Relaxed structures: HfWCN

In HfWCN at 5 GPa, every W atom was replaced by Cr or Nb. Each began in the structure of HfWCN, and the atoms and the lattice relaxed at 5 GPa within its symmetry.

HfCrCN (R3m), at 5 GPa, spin-polarized, relaxed in PBE (VASP):
{"group": "R3m", "cell": {"a": 3.137, "c": 14.642}, "sites": [["C", "3a", 0, 0, 0.9916], ["Cr", "3a", 0, 0, 0.2544], ["Hf", "3a", 0, 0, 0.7508], ["N", "3a", 0, 0, 0.5032]]}

HfNbCN (R3m), at 5 GPa, relaxed in PBE (VASP):
{"group": "R3m", "cell": {"a": 3.173, "c": 15.637}, "sites": [["C", "3a", 0, 0, 0.0012], ["Hf", "3a", 0, 0, 0.2517], ["N", "3a", 0, 0, 0.4998], ["Nb", "3a", 0, 0, 0.7472]]}
